Relaxed structures: Ge3C

Biaxial strain was applied to Ge3C in the (110) plane. Positive strain is tensile. The atoms and the rest of the lattice relaxed, so that the only stress is the imposed one.

Ge3C (P-4m2), -2.4% biaxial strain in the (110) plane, relaxed in PBEsol (GPAW):
{"group": "C222", "cell": {"a": 4.997, "b": 5.215, "c": 10.044}, "sites": [["C", "4k", 0.25, 0.25, 0.098], ["Ge", "2b", 0, 0.5, 0], ["Ge", "2c", 0, 0.5, 0.5], ["Ge", "4i", 0, 0, 0.2013], ["Ge", "4k", 0.25, 0.25, 0.6482]]}

Ge3C (P-4m2), -1.2% biaxial strain in the (110) plane, relaxed in PBEsol (GPAW):
{"group": "C222", "cell": {"a": 5.059, "b": 5.168, "c": 10.168}, "sites": [["C", "4k", 0.25, 0.25, 0.0985], ["Ge", "2b", 0, 0.5, 0], ["Ge", "2c", 0, 0.5, 0.5], ["Ge", "4i", 0, 0, 0.2021], ["Ge", "4k", 0.25, 0.25, 0.6478]]}

Ge3C (P-4m2), +1.2% biaxial strain in the (110) plane, relaxed in PBEsol (GPAW):
{"group": "C222", "cell": {"a": 5.072, "b": 5.182, "c": 10.415}, "sites": [["C", "4k", 0.25, 0.25, 0.9006], ["Ge", "2b", 0, 0.5, 0], ["Ge", "2c", 0, 0.5, 0.5], ["Ge", "4i", 0, 0, 0.2032], ["Ge", "4k", 0.25, 0.25, 0.3527]]}

Ge3C (P-4m2), +2.4% biaxial strain in the (110) plane, relaxed in PBEsol (GPAW):
{"group": "C222", "cell": {"a": 5.02, "b": 5.243, "c": 10.538}, "sites": [["C", "4k", 0.25, 0.25, 0.9003], ["Ge", "2b", 0, 0.5, 0], ["Ge", "2c", 0, 0.5, 0.5], ["Ge", "4i", 0, 0, 0.2034], ["Ge", "4k", 0.25, 0.25, 0.3529]]}

Ge3C (P-4m2), +2.4% biaxial strain in the (110) plane, other dimensions held, relaxed in PBEsol (GPAW):
{"group": "C222", "cell": {"a": 5.12, "b": 5.243, "c": 10.538}, "sites": [["C", "4k", 0.25, 0.25, 0.9004], ["Ge", "2b", 0, 0.5, 0], ["Ge", "2c", 0, 0.5, 0.5], ["Ge", "4i", 0, 0, 0.2035], ["Ge", "4k", 0.25, 0.25, 0.3529]]}
